Relaxed structures: HfTaSe3Te

One point defect at a time was put into HfTaSe3Te: Se vacancy (site 4 of 6); Hf vacancy (next to 3 Se and 3 Te). The perfect cell has 24 atoms. Its lattice was held, and the atoms relaxed.

A neutral Se vacancy (site 4 of 6) in HfTaSe3Te (Pm), 24-atom cell, relaxed in r2SCAN+D3(BJ):
23
Lattice="0 -7.2995 0 -6.3367 3.6498 -0.006 -0.0119 -3.6498 -12.7662" pbc="T T T"
Ta -0.015 -7.3 -12.697
Hf -3.185 -5.475 -12.694
Ta -0.017 -3.65 -12.673
Hf -3.185 -1.824 -12.694
Se -1.04 -9.116 -11.112
Se -4.281 -7.3 -11.095
Se -1.04 -5.483 -11.112
Se -4.29 -3.65 -11.107
Se -5.358 -5.449 -8.087
Se -2.074 -3.65 -8.122
Se -5.358 -1.851 -8.087
Hf -3.123 -5.547 -6.61
Hf -3.123 -1.753 -6.61
Ta -0.031 -7.3 -6.52
Ta -6.325 0 -6.54
Te -4.234 -3.65 -4.768
Te -1.05 -5.469 -4.683
Te -1.05 -1.83 -4.683
Te -4.256 0 -4.672
Se -2.067 -3.65 -1.519
Se -5.322 -1.828 -1.501
Se -2.061 0 -1.512
Se -5.322 1.828 -1.501

A neutral Se vacancy (site 4 of 6) in HfTaSe3Te (Pm), 24-atom cell, relaxed in PBE+D3(BJ):
23
Lattice="0 -7.2181 0 -6.2565 3.609 -0.0068 -0.0137 -3.609 -12.4694" pbc="T T T"
Ta -0.013 -7.218 -12.419
Hf -3.146 -5.415 -12.412
Ta -0.018 -3.609 -12.385
Hf -3.146 -1.804 -12.412
Se -1.027 -9.011 -10.794
Se -4.221 -7.218 -10.777
Se -1.027 -5.425 -10.794
Se -4.234 -3.609 -10.793
Se -5.294 -5.382 -7.963
Se -2.055 -3.609 -7.993
Se -5.294 -1.836 -7.963
Hf -3.085 -5.496 -6.455
Hf -3.085 -1.722 -6.455
Ta -0.035 -7.218 -6.359
Ta -6.245 0 -6.388
Te -4.175 -3.609 -4.59
Te -1.039 -5.406 -4.489
Te -1.039 -1.812 -4.489
Te -4.204 0 -4.471
Se -2.042 -3.609 -1.571
Se -5.255 -1.81 -1.553
Se -2.035 0 -1.561
Se -5.255 1.81 -1.553

A neutral Hf vacancy (next to 3 Se and 3 Te) in HfTaSe3Te (Pm), 24-atom cell, relaxed in r2SCAN+D3(BJ):
23
Lattice="0 -7.2995 0 -6.3367 3.6498 -0.006 -0.0119 -3.6498 -12.7662" pbc="T T T"
Hf -3.159 -5.475 -12.657
Ta -6.333 -3.666 -12.654
Hf -3.168 -1.825 -12.666
Ta -6.333 0.016 -12.654
Se -1.021 -9.124 -11.069
Se -4.268 -7.299 -11.071
Se -1.017 -5.475 -11.085
Se -4.268 -3.65 -11.071
Se -5.351 -1.825 -8.156
Se -5.272 -5.475 -8.062
Se -2.15 -7.199 -8.015
Se -2.15 -3.751 -8.015
Ta -0.095 -7.381 -6.729
Ta -0.095 -3.568 -6.729
Hf -3.209 -1.825 -6.685
Te -4.333 -3.7 -4.762
Te -1.074 -1.825 -4.767
Te -4.333 0.05 -4.762
Te -0.712 -5.475 -4.714
Se -2.045 -3.651 -1.487
Se -5.296 -1.825 -1.456
Se -2.045 0.002 -1.487
Se -5.309 1.825 -1.458

A neutral Hf vacancy (next to 3 Se and 3 Te) in HfTaSe3Te (Pm), 24-atom cell, relaxed in PBE+D3(BJ):
23
Lattice="0 -7.2181 0 -6.2565 3.609 -0.0068 -0.0137 -3.609 -12.4694" pbc="T T T"
Hf -3.132 -5.414 -12.383
Ta -6.263 -3.631 -12.378
Hf -3.136 -1.805 -12.384
Ta -6.263 0.022 -12.378
Se -4.223 -7.216 -10.759
Se -1.016 -5.414 -10.776
Se -4.223 -3.612 -10.759
Se -1.013 -9.023 -10.746
Se -5.271 -1.805 -8.026
Se -2.117 -7.105 -7.888
Se -5.149 -5.414 -7.889
Se -2.117 -3.722 -7.888
Ta -0.092 -7.295 -6.542
Ta -0.092 -3.532 -6.542
Hf -3.172 -1.805 -6.514
Te -0.836 -5.414 -4.556
Te -4.218 -3.672 -4.571
Te -1.032 -1.805 -4.56
Te -4.218 0.063 -4.571
Se -2.031 -3.612 -1.54
Se -5.242 -1.805 -1.52
Se -2.031 0.003 -1.54
Se -5.25 1.805 -1.507
